Relaxed structures: Cd2HgTe3

The amount of V in Cd2HgTe3 was varied, by putting it in place of one Cd atom in cells of 54, 24 and 12 atoms. In each cell the atoms and the lattice relaxed.

Cd2HgTe3 (C2), relaxed in PBEsol:
{"group": "C2", "cell": {"a": 7.864, "b": 4.489, "c": 10.279, "beta": 93.19}, "sites": [["Cd", "4c", 0.2163, 0.2079, 0.3324], ["Hg", "2a", 0, 0.6563, 0], ["Te", "2b", 0, 0.495, 0.5], ["Te", "4c", 0.2277, 0.2164, 0.8295]]}

Cd2HgTe3 (C2), relaxed in HISS:
{"group": "C2", "cell": {"a": 8.034, "b": 4.526, "c": 10.469, "beta": 94.43}, "sites": [["Cd", "4c", 0.221, 0.2109, 0.335], ["Hg", "2a", 0, 0.6717, 0], ["Te", "2b", 0, 0.4759, 0.5], ["Te", "4c", 0.2403, 0.2153, 0.8261]]}

V substituting for Cd in Cd2HgTe3 (C2), 5.56% V, spin-polarized, relaxed in PBEsol:
54
Lattice="3.5623 -6.6024 -10.1354 -3.5298 -6.7589 10.25 -8.1154 0.1116 -10.5938" pbc="T T T"
Te -0.503 -6.53 -15.399
Cd -6.388 -5.252 -14.062
Cd -6.579 -9.695 -13.83
Cd -2.703 -7.474 -13.809
Te -5.971 -3.077 -12.289
Te -6.064 -7.455 -12.228
Te -2.132 -5.329 -12.091
Hg -4.322 -9.427 -10.452
Hg -8.075 -11.782 -10.421
Hg -4.216 -5.056 -10.397
Hg -0.328 -7.307 -10.271
Te -6.309 -9.81 -8.68
Te -6.319 -5.197 -8.714
Te -2.413 -7.589 -8.566
Te -2.424 -3.109 -8.573
Te 1.438 -5.353 -8.438
Te -6.147 -0.438 -8.419
Cd -5.805 -7.462 -7.112
Cd -5.669 -2.89 -7.089
V -5.148 -11.561 -6.934
Cd -1.749 -9.704 -6.863
Cd -1.862 -5.311 -6.913
Cd 2.116 -7.527 -6.794
Te -7.657 -11.175 -5.546
Te -4.181 -9.016 -5.386
Te -7.962 -6.631 -5.382
Te -7.975 -2.213 -5.416
Te -4.089 -4.409 -5.295
Te -0.164 -6.647 -5.122
Te -0.106 -2.304 -5.132
Te -0.166 -11.088 -5.037
Cd -10.129 -7.567 -3.694
Cd -6.235 -5.373 -3.59
Cd -6.302 -9.821 -3.51
Cd -2.341 -7.749 -3.55
Cd -2.344 -3.192 -3.487
Cd -2.317 -12.106 -3.331
Te -9.597 -5.378 -2.045
Te -5.738 -7.625 -1.871
Te -5.749 -3.147 -1.945
Te -1.989 -5.494 -1.795
Te -1.78 -1.019 -1.8
Te -1.798 -9.866 -1.732
Hg -7.841 -7.343 -0.161
Hg -3.899 -9.553 -0.055
Hg -4.085 -4.969 -0.097
Hg -0.078 -3.199 -0.149
Hg -0.083 -7.252 0.011
Te -2.049 -3.239 1.705
Te -2.081 -7.665 1.795
Te -6.055 -5.45 1.8
Cd -1.365 -9.839 3.449
Cd -5.365 -7.665 3.422
Cd -1.544 -5.389 3.448

V substituting for Cd in Cd2HgTe3 (C2), 5.56% V, spin-polarized, relaxed in HISS:
54
Lattice="3.5461 -6.7181 -10.2835 -3.5323 -6.8056 10.3464 -8.4643 0.0576 -10.8477" pbc="T T T"
Te -4.704 -8.841 -15.862
Cd -6.716 -5.38 -14.364
Cd -6.845 -9.9 -14.2
Cd -2.862 -7.642 -14.086
Te -6.499 -7.614 -12.566
Te -6.437 -3.168 -12.576
Te -2.457 -5.427 -12.366
Hg -8.417 -12.06 -10.719
Hg -4.564 -9.674 -10.712
Hg -4.474 -5.229 -10.641
Hg -0.446 -7.508 -10.444
Te -6.535 -9.916 -8.952
Te -6.481 -5.369 -8.9
Te -6.37 -0.701 -8.755
Te -2.465 -7.698 -8.719
Te -2.465 -3.189 -8.727
Te 1.521 -5.454 -8.536
Cd -6.109 -7.662 -7.254
V -5.519 -11.887 -7.215
Cd -6.046 -3.081 -7.241
Cd -1.95 -9.87 -6.992
Cd -2.069 -5.432 -7.026
Cd 1.963 -7.688 -6.85
Te -8.064 -11.19 -5.679
Te -8.243 -6.616 -5.587
Te -4.278 -8.943 -5.461
Te -4.249 -4.364 -5.415
Te -4.186 -13.445 -5.295
Te -0.209 -11.128 -5.164
Te -0.239 -6.621 -5.201
Cd -10.368 -7.707 -3.932
Cd -6.402 -5.455 -3.782
Cd -6.416 -9.978 -3.735
Cd -2.394 -7.76 -3.611
Cd -2.394 -3.228 -3.593
Cd -2.356 -12.255 -3.527
Te -10.01 -5.468 -2.242
Te -6.039 -7.723 -2.057
Te -6.038 -3.207 -2.078
Te -2 -9.977 -1.872
Te -2.141 -5.501 -1.864
Te -1.975 -1 -1.884
Hg -8.067 -7.579 -0.327
Hg -4.24 -5.229 -0.219
Hg -3.997 -9.8 -0.123
Hg -0.046 -3.117 -0.057
Hg -0.073 -7.507 -0.005
Te -6.071 -5.482 1.748
Te -2.006 -3.245 1.744
Te -2.024 -7.751 1.796
Cd -5.578 -7.784 3.365
Cd -1.521 -9.987 3.487
Cd -1.619 -5.471 3.46
Te -3.725 -8.992 5.137

V substituting for Cd in Cd2HgTe3 (C2), 12.5% V, spin-polarized, relaxed in PBEsol:
24
Lattice="0.0399 -8.8262 0.1788 -7.682 -4.3714 -0.2901 -0.501 4.6215 -10.4957" pbc="T T T"
Hg -0.535 -2.602 -10.304
Te -6.357 -5.173 -8.756
Te -2.608 -3.041 -8.643
Te -6.224 -0.33 -8.502
Te -2.6 1.396 -8.441
Cd -5.703 -2.813 -7.234
V -5.158 -6.935 -7.007
Cd -1.523 -5.067 -7.018
Cd -1.886 -0.87 -6.903
Te -7.687 -6.643 -5.652
Te -4.193 -4.528 -5.522
Te -7.866 -10.896 -5.302
Te -4.089 -8.693 -5.181
Cd -2.26 -3.348 -3.756
Cd -6.332 -5.256 -3.641
Cd -6.182 -9.633 -3.472
Cd -2.316 -7.556 -3.4
Te -5.704 -3.084 -2
Te -1.898 -1.083 -2.01
Te -5.759 -7.407 -1.778
Te -1.878 -5.35 -1.729
Hg -3.968 -9.503 -0.168
Hg -4.066 -5.066 -0.141
Hg -0.386 -2.879 -0.05

V substituting for Cd in Cd2HgTe3 (C2), 12.5% V, spin-polarized, relaxed in HISS:
24
Lattice="0.047 -8.9403 0.1245 -7.9243 -4.4262 -0.37 -0.5835 4.614 -10.6312" pbc="T T T"
Hg -0.595 -2.818 -10.507
Te -6.569 -5.252 -8.993
Te -2.58 -3.11 -8.768
Te -6.401 -0.516 -8.732
Te -2.596 1.391 -8.627
Cd -6.026 -2.969 -7.357
V -5.405 -7.111 -7.191
Cd -1.673 -5.211 -7.129
Cd -2.031 -0.904 -7.035
Te -8.071 -6.634 -5.747
Te -4.31 -4.475 -5.609
Te -8.138 -10.973 -5.489
Te -4.165 -8.81 -5.294
Cd -6.453 -5.371 -3.825
Cd -2.379 -3.302 -3.796
Cd -6.322 -9.794 -3.69
Cd -2.338 -7.677 -3.527
Te -6.012 -3.151 -2.138
Te -6.064 -7.546 -1.974
Te -2.07 -1.064 -1.99
Te -2.093 -5.409 -1.854
Hg -4.069 -9.68 -0.186
Hg -4.184 -5.21 -0.198
Hg -0.358 -2.986 -0.106

V substituting for Cd in Cd2HgTe3 (C2), 25% V, spin-polarized, relaxed in PBEsol:
12
Lattice="0.0182 -4.2862 0.1528 -3.7176 2.1625 -0.3903 -1.563 0.6919 -21.3946" pbc="T T T"
Te -3.067 -1.774 -19.002
V -1.963 0.416 -17.702
Te -4.582 0.519 -16.597
Cd -2.869 1.097 -14.45
Te -2.151 -0.981 -12.735
Hg -4.076 -0.716 -10.818
Te -2.672 1.413 -9.093
Cd -1.889 -0.635 -7.164
Te -0.723 -2.675 -5.313
Cd -3.369 1.656 -3.991
Te -2.3 -0.455 -2.059
Hg -1.15 -2.516 -0.325
